Relaxed structures: CuGeO2

Biaxial strain was applied to CuGeO2 in the (001) plane. Positive strain is tensile. Indices refer to the conventional cell of the ordered crystal (Cmc21). The atoms and the rest of the lattice relaxed, so that the only stress is the imposed one.

CuGeO2 (Cmc21), -1% biaxial strain in the (001) plane, relaxed in PBE (VASP):
{"group": "Cmc2_1", "cell": {"a": 3.92, "b": 5.324, "c": 9.287}, "sites": [["Cu", "4a", 0, 0.2192, 0.7389], ["Ge", "4a", 0, 0.2143, 0.9983], ["O", "4a", 0, 0.156, 0.5223], ["O", "4a", 0, 0.2665, 0.199]]}

CuGeO2 (Cmc21), -2% biaxial strain in the (001) plane, relaxed in PBE (VASP):
{"group": "Cmc2_1", "cell": {"a": 3.88, "b": 5.27, "c": 9.335}, "sites": [["Cu", "4a", 0, 0.2226, 0.2604], ["Ge", "4a", 0, 0.2135, 0.0021], ["O", "4a", 0, 0.159, 0.4777], ["O", "4a", 0, 0.2646, 0.8014]]}

CuGeO2 (Cmc21), -3% biaxial strain in the (001) plane, relaxed in PBE (VASP):
{"group": "Cmc2_1", "cell": {"a": 3.841, "b": 5.216, "c": 9.387}, "sites": [["Cu", "4a", 0, 0.2257, 0.2595], ["Ge", "4a", 0, 0.2132, 0.0026], ["O", "4a", 0, 0.1612, 0.4776], ["O", "4a", 0, 0.2636, 0.8019]]}

CuGeO2 (Cmc21), -3% biaxial strain in the (001) plane, other dimensions held, relaxed in PBE (VASP):
{"group": "Cmc2_1", "cell": {"a": 3.841, "b": 5.216, "c": 9.241}, "sites": [["Cu", "4a", 0, 0.2276, 0.2597], ["Ge", "4a", 0, 0.214, 0.0031], ["O", "4a", 0, 0.1606, 0.4784], ["O", "4a", 0, 0.2654, 0.8004]]}
